Relaxed structures: ScAlN2

Biaxial strain was applied to ScAlN2 in the (0001) plane. Positive strain is tensile. Indices refer to the conventional cell of the ordered crystal (P3m1). The atoms and the rest of the lattice relaxed, so that the only stress is the imposed one.

ScAlN2 (P3m1), relaxed in r2SCAN (VASP):
{"group": "P3m1", "cell": {"a": 3.305, "c": 10.472}, "sites": [["Al", "1a", 0, 0, 0.2402], ["Al", "1c", "2/3", "1/3", 0.013], ["N", "1a", 0, 0, 0.4194], ["N", "1a", 0, 0, 0.9636], ["N", "1c", "2/3", "1/3", 0.1936], ["N", "1c", "2/3", "1/3", 0.6884], ["Sc", "1a", 0, 0, 0.7576], ["Sc", "1c", "2/3", "1/3", 0.4844]]}

ScAlN2 (P3m1), relaxed in MS0 (VASP):
{"group": "P3m1", "cell": {"a": 3.315, "c": 10.491}, "sites": [["Al", "1a", 0, 0, 0.2401], ["Al", "1c", "2/3", "1/3", 0.0136], ["N", "1a", 0, 0, 0.4186], ["N", "1a", 0, 0, 0.9642], ["N", "1c", "2/3", "1/3", 0.1936], ["N", "1c", "2/3", "1/3", 0.688], ["Sc", "1a", 0, 0, 0.7578], ["Sc", "1c", "2/3", "1/3", 0.4841]]}

ScAlN2 (P3m1), -0.8% biaxial strain in the (0001) plane, relaxed in r2SCAN (VASP):
{"group": "P3m1", "cell": {"a": 3.279, "c": 10.559}, "sites": [["Al", "1a", 0, 0, 0.2405], ["Al", "1c", "2/3", "1/3", 0.0134], ["N", "1a", 0, 0, 0.4182], ["N", "1a", 0, 0, 0.9631], ["N", "1c", "2/3", "1/3", 0.1926], ["N", "1c", "2/3", "1/3", 0.6877], ["Sc", "1a", 0, 0, 0.7588], ["Sc", "1c", "2/3", "1/3", 0.4856]]}

ScAlN2 (P3m1), -0.8% biaxial strain in the (0001) plane, relaxed in PBEsol (VASP):
{"group": "P3m1", "cell": {"a": 3.279, "c": 10.476}, "sites": [["Al", "1a", 0, 0, 0.2406], ["Al", "1c", "2/3", "1/3", 0.0119], ["N", "1a", 0, 0, 0.4204], ["N", "1a", 0, 0, 0.9619], ["N", "1c", "2/3", "1/3", 0.1931], ["N", "1c", "2/3", "1/3", 0.6883], ["Sc", "1a", 0, 0, 0.7577], ["Sc", "1c", "2/3", "1/3", 0.4861]]}

ScAlN2 (P3m1), -0.8% biaxial strain in the (0001) plane, relaxed in MS0 (VASP):
{"group": "P3m1", "cell": {"a": 3.288, "c": 10.588}, "sites": [["Al", "1a", 0, 0, 0.2404], ["Al", "1c", "2/3", "1/3", 0.0137], ["N", "1a", 0, 0, 0.4175], ["N", "1a", 0, 0, 0.9632], ["N", "1c", "2/3", "1/3", 0.1923], ["N", "1c", "2/3", "1/3", 0.6877], ["Sc", "1a", 0, 0, 0.7592], ["Sc", "1c", "2/3", "1/3", 0.486]]}

ScAlN2 (P3m1), -1.6% biaxial strain in the (0001) plane, relaxed in r2SCAN (VASP):
{"group": "P3m1", "cell": {"a": 3.252, "c": 10.639}, "sites": [["Al", "1a", 0, 0, 0.2408], ["Al", "1c", "2/3", "1/3", 0.0139], ["N", "1a", 0, 0, 0.4172], ["N", "1a", 0, 0, 0.9625], ["N", "1c", "2/3", "1/3", 0.1917], ["N", "1c", "2/3", "1/3", 0.6872], ["Sc", "1a", 0, 0, 0.7599], ["Sc", "1c", "2/3", "1/3", 0.4868]]}

ScAlN2 (P3m1), -1.6% biaxial strain in the (0001) plane, relaxed in PBEsol (VASP):
{"group": "P3m1", "cell": {"a": 3.252, "c": 10.566}, "sites": [["Al", "1a", 0, 0, 0.241], ["Al", "1c", "2/3", "1/3", 0.0125], ["N", "1a", 0, 0, 0.4192], ["N", "1a", 0, 0, 0.9613], ["N", "1c", "2/3", "1/3", 0.1922], ["N", "1c", "2/3", "1/3", 0.6876], ["Sc", "1a", 0, 0, 0.7589], ["Sc", "1c", "2/3", "1/3", 0.4873]]}

ScAlN2 (P3m1), -1.6% biaxial strain in the (0001) plane, relaxed in MS0 (VASP):
{"group": "P3m1", "cell": {"a": 3.262, "c": 10.667}, "sites": [["Al", "1a", 0, 0, 0.2405], ["Al", "1c", "2/3", "1/3", 0.0141], ["N", "1a", 0, 0, 0.4163], ["N", "1a", 0, 0, 0.9628], ["N", "1c", "2/3", "1/3", 0.1913], ["N", "1c", "2/3", "1/3", 0.6873], ["Sc", "1a", 0, 0, 0.7607], ["Sc", "1c", "2/3", "1/3", 0.4871]]}

ScAlN2 (P3m1), -2.4% biaxial strain in the (0001) plane, relaxed in r2SCAN (VASP):
{"group": "P3m1", "cell": {"a": 3.226, "c": 10.714}, "sites": [["Al", "1a", 0, 0, 0.2411], ["Al", "1c", "2/3", "1/3", 0.0143], ["N", "1a", 0, 0, 0.4162], ["N", "1a", 0, 0, 0.9621], ["N", "1c", "2/3", "1/3", 0.1909], ["N", "1c", "2/3", "1/3", 0.6867], ["Sc", "1a", 0, 0, 0.761], ["Sc", "1c", "2/3", "1/3", 0.4878]]}

ScAlN2 (P3m1), -2.4% biaxial strain in the (0001) plane, relaxed in PBEsol (VASP):
{"group": "P3m1", "cell": {"a": 3.226, "c": 10.648}, "sites": [["Al", "1a", 0, 0, 0.2413], ["Al", "1c", "2/3", "1/3", 0.0129], ["N", "1a", 0, 0, 0.4181], ["N", "1a", 0, 0, 0.9608], ["N", "1c", "2/3", "1/3", 0.1912], ["N", "1c", "2/3", "1/3", 0.687], ["Sc", "1a", 0, 0, 0.7601], ["Sc", "1c", "2/3", "1/3", 0.4885]]}

ScAlN2 (P3m1), -2.4% biaxial strain in the (0001) plane, relaxed in MS0 (VASP):
{"group": "P3m1", "cell": {"a": 3.235, "c": 10.734}, "sites": [["Al", "1a", 0, 0, 0.2407], ["Al", "1c", "2/3", "1/3", 0.0146], ["N", "1a", 0, 0, 0.4152], ["N", "1a", 0, 0, 0.9625], ["N", "1c", "2/3", "1/3", 0.1906], ["N", "1c", "2/3", "1/3", 0.6867], ["Sc", "1a", 0, 0, 0.7617], ["Sc", "1c", "2/3", "1/3", 0.4879]]}

ScAlN2 (P3m1), -2.4% biaxial strain in the (0001) plane, other dimensions held, relaxed in r2SCAN (VASP):
{"group": "P3m1", "cell": {"a": 3.226, "c": 10.472}, "sites": [["Al", "1a", 0, 0, 0.2401], ["Al", "1c", "2/3", "1/3", 0.0134], ["N", "1a", 0, 0, 0.4174], ["N", "1a", 0, 0, 0.9631], ["N", "1c", "2/3", "1/3", 0.1922], ["N", "1c", "2/3", "1/3", 0.6874], ["Sc", "1a", 0, 0, 0.7599], ["Sc", "1c", "2/3", "1/3", 0.4865]]}

ScAlN2 (P3m1), -2.4% biaxial strain in the (0001) plane, other dimensions held, relaxed in PBEsol (VASP):
{"group": "P3m1", "cell": {"a": 3.226, "c": 10.375}, "sites": [["Al", "1a", 0, 0, 0.2401], ["Al", "1c", "2/3", "1/3", 0.0119], ["N", "1a", 0, 0, 0.4195], ["N", "1a", 0, 0, 0.9622], ["N", "1c", "2/3", "1/3", 0.1928], ["N", "1c", "2/3", "1/3", 0.688], ["Sc", "1a", 0, 0, 0.7588], ["Sc", "1c", "2/3", "1/3", 0.4867]]}

ScAlN2 (P3m1), -2.4% biaxial strain in the (0001) plane, other dimensions held, relaxed in MS0 (VASP):
{"group": "P3m1", "cell": {"a": 3.235, "c": 10.495}, "sites": [["Al", "1a", 0, 0, 0.2395], ["Al", "1c", "2/3", "1/3", 0.0136], ["N", "1a", 0, 0, 0.4163], ["N", "1a", 0, 0, 0.9636], ["N", "1c", "2/3", "1/3", 0.1916], ["N", "1c", "2/3", "1/3", 0.6876], ["Sc", "1a", 0, 0, 0.7609], ["Sc", "1c", "2/3", "1/3", 0.4868]]}
